Relaxed structures: Pb4CdTe5

Hydrostatic pressure was applied to Pb4CdTe5. The atoms and the lattice relaxed at each pressure.

Pb4CdTe5 (C2/m), at 1.5 GPa, relaxed in HSE06 (VASP):
{"group": "C2/m", "cell": {"a": 14.895, "b": 4.497, "c": 10.999, "beta": 119.25}, "sites": [["Cd", "2a", 0, 0, 0], ["Pb", "4i", 0.1033, 0.5, 0.4014], ["Pb", "4i", 0.1977, 0, 0.8048], ["Te", "2c", 0, 0, 0.5], ["Te", "4i", 0.0901, 0.5, 0.9062], ["Te", "4i", 0.1968, 0, 0.2879]]}

Pb4CdTe5 (C2/m), at 1.5 GPa, relaxed in PBEsol (VASP):
{"group": "C2/m", "cell": {"a": 14.735, "b": 4.453, "c": 10.877, "beta": 119.26}, "sites": [["Cd", "2a", 0, 0, 0], ["Pb", "4i", 0.1046, 0.5, 0.4031], ["Pb", "4i", 0.1968, 0, 0.8057], ["Te", "2c", 0, 0, 0.5], ["Te", "4i", 0.0893, 0.5, 0.906], ["Te", "4i", 0.1962, 0, 0.2864]]}

Pb4CdTe5 (C2/m), at 1.5 GPa, relaxed in r2SCAN (VASP):
{"group": "C2/m", "cell": {"a": 14.948, "b": 4.509, "c": 11.038, "beta": 119.32}, "sites": [["Cd", "2a", 0, 0, 0], ["Pb", "4i", 0.1035, 0.5, 0.4017], ["Pb", "4i", 0.1976, 0, 0.805], ["Te", "2c", 0, 0, 0.5], ["Te", "4i", 0.09, 0.5, 0.906], ["Te", "4i", 0.1964, 0, 0.2874]]}

Pb4CdTe5 (C2/m), at 3 GPa, relaxed in HSE06 (VASP):
{"group": "C2/m", "cell": {"a": 14.753, "b": 4.458, "c": 10.892, "beta": 119.25}, "sites": [["Cd", "2a", 0, 0, 0], ["Pb", "4i", 0.1038, 0.5, 0.4021], ["Pb", "4i", 0.1973, 0, 0.8051], ["Te", "2c", 0, 0, 0.5], ["Te", "4i", 0.0899, 0.5, 0.9059], ["Te", "4i", 0.1967, 0, 0.2875]]}

Pb4CdTe5 (C2/m), at 3 GPa, relaxed in PBEsol (VASP):
{"group": "C2/m", "cell": {"a": 14.604, "b": 4.416, "c": 10.778, "beta": 119.26}, "sites": [["Cd", "2a", 0, 0, 0], ["Pb", "4i", 0.1051, 0.5, 0.4037], ["Pb", "4i", 0.1965, 0, 0.806], ["Te", "2c", 0, 0, 0.5], ["Te", "4i", 0.0891, 0.5, 0.9057], ["Te", "4i", 0.1962, 0, 0.286]]}

Pb4CdTe5 (C2/m), at 3 GPa, relaxed in r2SCAN (VASP):
{"group": "C2/m", "cell": {"a": 14.809, "b": 4.468, "c": 10.933, "beta": 119.33}, "sites": [["Cd", "2a", 0, 0, 0], ["Pb", "4i", 0.1041, 0.5, 0.4024], ["Pb", "4i", 0.1972, 0, 0.8053], ["Te", "2c", 0, 0, 0.5], ["Te", "4i", 0.0899, 0.5, 0.9057], ["Te", "4i", 0.1963, 0, 0.2871]]}

Pb4CdTe5 (C2/m), at 4.5 GPa, relaxed in HSE06 (VASP):
{"group": "C2/m", "cell": {"a": 14.628, "b": 4.424, "c": 10.796, "beta": 119.23}, "sites": [["Cd", "2a", 0, 0, 0], ["Pb", "4i", 0.1042, 0.5, 0.4026], ["Pb", "4i", 0.197, 0, 0.8054], ["Te", "2c", 0, 0, 0.5], ["Te", "4i", 0.0898, 0.5, 0.9057], ["Te", "4i", 0.1967, 0, 0.2872]]}

Pb4CdTe5 (C2/m), at 4.5 GPa, relaxed in PBEsol (VASP):
{"group": "C2/m", "cell": {"a": 14.486, "b": 4.383, "c": 10.689, "beta": 119.25}, "sites": [["Cd", "2a", 0, 0, 0], ["Pb", "4i", 0.1055, 0.5, 0.4042], ["Pb", "4i", 0.1963, 0, 0.8064], ["Te", "2c", 0, 0, 0.5], ["Te", "4i", 0.0889, 0.5, 0.9054], ["Te", "4i", 0.1961, 0, 0.2856]]}

Pb4CdTe5 (C2/m), at 4.5 GPa, relaxed in r2SCAN (VASP):
{"group": "C2/m", "cell": {"a": 14.683, "b": 4.433, "c": 10.838, "beta": 119.32}, "sites": [["Cd", "2a", 0, 0, 0], ["Pb", "4i", 0.1045, 0.5, 0.4029], ["Pb", "4i", 0.1969, 0, 0.8056], ["Te", "2c", 0, 0, 0.5], ["Te", "4i", 0.0897, 0.5, 0.9055], ["Te", "4i", 0.1963, 0, 0.2868]]}

Pb4CdTe5 (C2/m), at 6 GPa, relaxed in HSE06 (VASP):
{"group": "C2/m", "cell": {"a": 14.515, "b": 4.393, "c": 10.71, "beta": 119.21}, "sites": [["Cd", "2a", 0, 0, 0], ["Pb", "4i", 0.1046, 0.5, 0.4031], ["Pb", "4i", 0.1968, 0, 0.8057], ["Te", "2c", 0, 0, 0.5], ["Te", "4i", 0.0897, 0.5, 0.9054], ["Te", "4i", 0.1967, 0, 0.2869]]}

Pb4CdTe5 (C2/m), at 6 GPa, relaxed in PBEsol (VASP):
{"group": "C2/m", "cell": {"a": 14.371, "b": 4.355, "c": 10.61, "beta": 119.23}, "sites": [["Cd", "2a", 0, 0, 0], ["Pb", "4i", 0.1059, 0.5, 0.4046], ["Pb", "4i", 0.1961, 0, 0.8067], ["Te", "2c", 0, 0, 0.5], ["Te", "4i", 0.0887, 0.5, 0.9052], ["Te", "4i", 0.1961, 0, 0.2852]]}

Pb4CdTe5 (C2/m), at 6 GPa, relaxed in r2SCAN (VASP):
{"group": "C2/m", "cell": {"a": 14.571, "b": 4.402, "c": 10.753, "beta": 119.31}, "sites": [["Cd", "2a", 0, 0, 0], ["Pb", "4i", 0.1048, 0.5, 0.4034], ["Pb", "4i", 0.1967, 0, 0.8058], ["Te", "2c", 0, 0, 0.5], ["Te", "4i", 0.0896, 0.5, 0.9053], ["Te", "4i", 0.1963, 0, 0.2865]]}
